Relaxed structures: Y2ZrC3

In Y2ZrC3, a fraction x of the Zr atoms was replaced by Hf. Every composition used one cell of 12 atoms with 2 of these sites, and the atoms and the lattice relaxed.

Y2ZrC3 (C2/m), relaxed in r2SCAN (VASP):
{"group": "C2/m", "cell": {"a": 6.034, "b": 3.49, "c": 8.658, "beta": 90.04}, "sites": [["C", "2c", 0, 0, 0.5], ["C", "4i", 0.1667, 0.5, 0.1462], ["Y", "4i", 0.1666, 0.5, 0.6718], ["Zr", "2a", 0, 0, 0]]}

Y2ZrC3 (C2/m), relaxed in PBEsol (VASP):
{"group": "C2/m", "cell": {"a": 5.969, "b": 3.449, "c": 8.574, "beta": 90.02}, "sites": [["C", "2c", 0, 0, 0.5], ["C", "4i", 0.1667, 0.5, 0.1471], ["Y", "4i", 0.1666, 0.5, 0.6724], ["Zr", "2a", 0, 0, 0]]}

Y4HfZrC6 (C2/m), relaxed in PBEsol (VASP):
{"group": "C2/m", "cell": {"a": 18.118, "b": 3.44, "c": 5.952, "beta": 109.15}, "sites": [["C", "4i", 0.0725, 0.5, 0.9082], ["C", "4i", 0.073, 0, 0.4039], ["C", "4i", 0.2497, 0.5, 0.7501], ["Hf", "2a", 0, 0, 0], ["Y", "4i", 0.1633, 0, 0.8303], ["Y", "4i", 0.1636, 0.5, 0.3297], ["Zr", "2d", 0, 0.5, 0.5]]}

Y2HfC3 (C2/m), relaxed in r2SCAN (VASP):
{"group": "C2/m", "cell": {"a": 5.994, "b": 3.466, "c": 8.622, "beta": 90.04}, "sites": [["C", "2c", 0, 0, 0.5], ["C", "4i", 0.1667, 0.5, 0.1427], ["Hf", "2a", 0, 0, 0], ["Y", "4i", 0.1666, 0.5, 0.6732]]}

Y2HfC3 (C2/m), relaxed in PBEsol (VASP):
{"group": "C2/m", "cell": {"a": 5.935, "b": 3.43, "c": 8.542, "beta": 90.03}, "sites": [["C", "2c", 0, 0, 0.5], ["C", "4i", 0.1667, 0.5, 0.144], ["Hf", "2a", 0, 0, 0], ["Y", "4i", 0.1666, 0.5, 0.6738]]}
